Relaxed structures: BiSb3Se3Te3

Biaxial strain was applied to BiSb3Se3Te3 in the (001) plane. Positive strain is tensile. Indices refer to the conventional cell of the ordered crystal (Cm). On the hexagonal axes of the simpler crystal in which Se and Sb aren't told apart, (001) is of the type {0001}. The atoms and the rest of the lattice relaxed, so that the only stress is the imposed one.

BiSb3Se3Te3 (R3m), relaxed in r2SCAN+D3(BJ) (VASP):
{"group": "R3m", "cell": {"a": 4.178, "c": 60.137}, "sites": [["Bi", "3a", 0, 0, 0.8054], ["Sb", "3a", 0, 0, 0.2003], ["Sb", "3a", 0, 0, 0.3017], ["Sb", "3a", 0, 0, 0.6945], ["Se", "3a", 0, 0, 0.5038], ["Se", "3a", 0, 0, 0.8913], ["Se", "3a", 0, 0, 0.9983], ["Te", "3a", 0, 0, 0.1084], ["Te", "3a", 0, 0, 0.3901], ["Te", "3a", 0, 0, 0.6062]]}

BiSb3Se3Te3 (R3m), relaxed in rev-vdW-DF2 (Quantum ESPRESSO):
{"group": "R3m", "cell": {"a": 4.214, "c": 59.081}, "sites": [["Bi", "3a", 0, 0, 0.1953], ["Sb", "3a", 0, 0, 0.3048], ["Sb", "3a", 0, 0, 0.6991], ["Sb", "3a", 0, 0, 0.7991], ["Se", "3a", 0, 0, 0.0017], ["Se", "3a", 0, 0, 0.1072], ["Se", "3a", 0, 0, 0.4962], ["Te", "3a", 0, 0, 0.3954], ["Te", "3a", 0, 0, 0.6083], ["Te", "3a", 0, 0, 0.893]]}

BiSb3Se3Te3 (R3m), -0.75% biaxial strain in the (001) plane, relaxed in r2SCAN+D3(BJ) (VASP):
{"group": "R3m", "cell": {"a": 4.147, "c": 60.624}, "sites": [["Bi", "3a", 0, 0, 0.8053], ["Sb", "3a", 0, 0, 0.2002], ["Sb", "3a", 0, 0, 0.3018], ["Sb", "3a", 0, 0, 0.6945], ["Se", "3a", 0, 0, 0.5038], ["Se", "3a", 0, 0, 0.8912], ["Se", "3a", 0, 0, 0.9983], ["Te", "3a", 0, 0, 0.1084], ["Te", "3a", 0, 0, 0.3901], ["Te", "3a", 0, 0, 0.6063]]}

BiSb3Se3Te3 (R3m), -0.75% biaxial strain in the (001) plane, relaxed in rev-vdW-DF2 (Quantum ESPRESSO):
{"group": "Cm", "cell": {"a": 7.244, "b": 4.183, "c": 20.007, "beta": 96.93}, "sites": [["Bi", "2a", 0.3048, 0.5, 0.4142], ["Sb", "2a", 0.1952, 0.5, 0.0856], ["Sb", "2a", 0.2008, 0, 0.6024], ["Sb", "2a", 0.3009, 0, 0.9028], ["Se", "2a", 0.0038, 0.5, 0.5114], ["Se", "2a", 0.3928, 0.5, 0.6782], ["Se", "2a", 0.4983, 0.5, 0.9951], ["Te", "2a", 0.1047, 0.5, 0.8141], ["Te", "2a", 0.1071, 0, 0.3212], ["Te", "2a", 0.3916, 0, 0.175]]}

BiSb3Se3Te3 (R3m), -1.5% biaxial strain in the (001) plane, relaxed in r2SCAN+D3(BJ) (VASP):
{"group": "R3m", "cell": {"a": 4.115, "c": 61.096}, "sites": [["Bi", "3a", 0, 0, 0.8053], ["Sb", "3a", 0, 0, 0.2001], ["Sb", "3a", 0, 0, 0.3018], ["Sb", "3a", 0, 0, 0.6945], ["Se", "3a", 0, 0, 0.5038], ["Se", "3a", 0, 0, 0.8912], ["Se", "3a", 0, 0, 0.9983], ["Te", "3a", 0, 0, 0.1084], ["Te", "3a", 0, 0, 0.3901], ["Te", "3a", 0, 0, 0.6064]]}

BiSb3Se3Te3 (R3m), -1.5% biaxial strain in the (001) plane, relaxed in rev-vdW-DF2 (Quantum ESPRESSO):
{"group": "Cm", "cell": {"a": 7.189, "b": 4.151, "c": 20.172, "beta": 96.83}, "sites": [["Bi", "2a", 0.3048, 0.5, 0.4142], ["Sb", "2a", 0.1952, 0.5, 0.0857], ["Sb", "2a", 0.2007, 0, 0.6021], ["Sb", "2a", 0.301, 0, 0.903], ["Se", "2a", 0.0038, 0.5, 0.5113], ["Se", "2a", 0.3927, 0.5, 0.678], ["Se", "2a", 0.4983, 0.5, 0.9951], ["Te", "2a", 0.1048, 0.5, 0.8144], ["Te", "2a", 0.1071, 0, 0.3212], ["Te", "2a", 0.3916, 0, 0.1749]]}

BiSb3Se3Te3 (R3m), -2.25% biaxial strain in the (001) plane, relaxed in r2SCAN+D3(BJ) (VASP):
{"group": "R3m", "cell": {"a": 4.084, "c": 61.566}, "sites": [["Bi", "3a", 0, 0, 0.8053], ["Sb", "3a", 0, 0, 0.2], ["Sb", "3a", 0, 0, 0.3019], ["Sb", "3a", 0, 0, 0.6945], ["Se", "3a", 0, 0, 0.5037], ["Se", "3a", 0, 0, 0.8912], ["Se", "3a", 0, 0, 0.9984], ["Te", "3a", 0, 0, 0.1084], ["Te", "3a", 0, 0, 0.3901], ["Te", "3a", 0, 0, 0.6064]]}

BiSb3Se3Te3 (R3m), -2.25% biaxial strain in the (001) plane, relaxed in rev-vdW-DF2 (Quantum ESPRESSO):
{"group": "Cm", "cell": {"a": 7.134, "b": 4.119, "c": 20.334, "beta": 96.72}, "sites": [["Bi", "2a", 0.3048, 0.5, 0.4143], ["Sb", "2a", 0.1952, 0.5, 0.0856], ["Sb", "2a", 0.2007, 0, 0.6019], ["Sb", "2a", 0.301, 0, 0.9032], ["Se", "2a", 0.0038, 0.5, 0.5112], ["Se", "2a", 0.3926, 0.5, 0.6779], ["Se", "2a", 0.4983, 0.5, 0.9951], ["Te", "2a", 0.1049, 0.5, 0.8147], ["Te", "2a", 0.1072, 0, 0.3214], ["Te", "2a", 0.3915, 0, 0.1747]]}

BiSb3Se3Te3 (R3m), -2.25% biaxial strain in the (001) plane, other dimensions held, relaxed in r2SCAN+D3(BJ) (VASP):
{"group": "Cm", "cell": {"a": 7.073, "b": 4.084, "c": 20.193, "beta": 96.71}, "sites": [["Bi", "2a", 0.305, 0.5, 0.4149], ["Sb", "2a", 0.1949, 0.5, 0.0846], ["Sb", "2a", 0.2005, 0, 0.6016], ["Sb", "2a", 0.3014, 0, 0.9041], ["Se", "2a", 0.0039, 0.5, 0.5117], ["Se", "2a", 0.3921, 0.5, 0.6764], ["Se", "2a", 0.4983, 0.5, 0.995], ["Te", "2a", 0.1054, 0.5, 0.8162], ["Te", "2a", 0.1075, 0, 0.3225], ["Te", "2a", 0.391, 0, 0.173]]}

BiSb3Se3Te3 (R3m), -2.25% biaxial strain in the (001) plane, other dimensions held, relaxed in rev-vdW-DF2 (Quantum ESPRESSO):
{"group": "Cm", "cell": {"a": 7.134, "b": 4.119, "c": 19.837, "beta": 96.89}, "sites": [["Bi", "2a", 0.3044, 0.5, 0.4132], ["Sb", "2a", 0.1955, 0.5, 0.0865], ["Sb", "2a", 0.2011, 0, 0.6033], ["Sb", "2a", 0.3006, 0, 0.9018], ["Se", "2a", 0.0039, 0.5, 0.5117], ["Se", "2a", 0.3936, 0.5, 0.6808], ["Se", "2a", 0.4983, 0.5, 0.9951], ["Te", "2a", 0.1038, 0.5, 0.8116], ["Te", "2a", 0.1062, 0, 0.3184], ["Te", "2a", 0.3925, 0, 0.1775]]}
